Orthorhombic RuCo4Si10 from first principles

The starting structure is that of CoSi2 (Fm-3m), with 1/5 of the Co replaced by Ru in one ordered arrangement.

How was it computed?
Structure relaxed by PBE in a DFT program.

Computing times, on virtual CPUs of a shared Intel Xeon (Granite Rapids) server
Method | k-points | One run
PBE | 8×8×8 | 3.4 min on 1 CPU
r2SCAN | 8×8×8 | 6.1 min on 1 CPU
One run is the wall time to compute the 15-atom cell from scratch, at fixed geometry with those k-points, plus any analysis of its bands, orbitals and charges, which differs between methods.

The density of states is a broadened average over interpolated bands, and can be 20% or more from the value at the Fermi level itself. The properties listed below are for a state with no moment on Co.

Where are the atoms?
data_RuCo4Si10
_symmetry_space_group_name_H-M 'Immm'
_symmetry_Int_Tables_number 71
_cell_length_a 3.807
_cell_length_b 5.502
_cell_length_c 19.046
_cell_angle_alpha 90
_cell_angle_beta 90
_cell_angle_gamma 90
loop_
_atom_site_label
_atom_site_fract_x
_atom_site_fract_y
_atom_site_fract_z
Si1 0 0.2591 0.3954
Si2 0 0.2537 0.2009
Si3 0 0.226 0
Co1 0 0 0.299
Co2 0 0 0.1035
Ru1 0 0 0.5

What does the calculation predict?
Method | Formation energy (eV/atom) | Volume per atom (Å³) | Density of states within 0.4 eV of E_F (states/eV per atom) | Highest phonon at Γ (cm⁻¹)
PBE | −0.417 | 13.30 | 0.42 | 411

It has no band gap in PBE. The tight-binding model GFN1-xTB disagrees on the volume per atom, giving 14.25 Å³. The machine-learned potential SevenNet-l3i5 has no result, as it relaxes the parent to another structure.

What is known of its stability?
At 0 K, PBE finds no imaginary vibration at the zone centre.